Relaxed structures: VFeCoGe

In VFeCoGe, one V atom in 8 was replaced by Cr or Ta. All runs used one cell of 32 atoms, in which the atoms and the lattice relaxed.

VFeCoGe (F-43m), spin-polarized, relaxed in PBE (Quantum ESPRESSO):
{"group": "F-43m", "cell": {"a": 5.745}, "sites": [["Co", "4d", 0.25, 0.25, 0.75], ["Fe", "4c", 0.25, 0.25, 0.25], ["Ge", "4a", 0, 0, 0], ["V", "4b", 0, 0, 0.5]]}

Cr substituting for V in VFeCoGe (F-43m), 1 in 8, spin-polarized, relaxed in PBE (Quantum ESPRESSO):
{"group": "F-43m", "cell": {"a": 11.481}, "sites": [["Co", "16e", 0.1239, 0.1239, 0.6239], ["Co", "16e", 0.1261, 0.1261, 0.1261], ["Cr", "4d", 0.25, 0.25, 0.75], ["Fe", "16e", 0.124, 0.124, 0.876], ["Fe", "16e", 0.1248, 0.1248, 0.3752], ["Ge", "4a", 0, 0, 0], ["Ge", "4b", 0, 0, 0.5], ["Ge", "24g", 0.0016, 0.25, 0.75], ["V", "4c", 0.25, 0.25, 0.25], ["V", "24f", 0, 0, 0.2495]]}

Ta substituting for V in VFeCoGe (F-43m), 1 in 8, spin-polarized, relaxed in PBE (Quantum ESPRESSO):
{"group": "F-43m", "cell": {"a": 11.545}, "sites": [["Co", "16e", 0.1233, 0.1233, 0.6233], ["Co", "16e", 0.1244, 0.1244, 0.1244], ["Fe", "16e", 0.1227, 0.1227, 0.8773], ["Fe", "16e", 0.125, 0.125, 0.375], ["Ge", "4a", 0, 0, 0], ["Ge", "4b", 0, 0, 0.5], ["Ge", "24g", 0.0022, 0.25, 0.25], ["Ta", "4d", 0.25, 0.25, 0.75], ["V", "4c", 0.25, 0.25, 0.25], ["V", "24f", 0, 0, 0.2499]]}
